Relaxed structures: NiAl

In NiAl, every Ni atom was replaced by Co, Ir or Pt. Each began in the structure of NiAl, and the atoms and the lattice relaxed within its symmetry.

IrAl (Pm-3m), held on the lattice of NiAl, relaxed in PBE (GPAW):
{"group": "Pm-3m", "cell": {"a": 2.895}, "sites": [["Al", "1b", 0.5, 0.5, 0.5], ["Ir", "1a", 0, 0, 0]]}
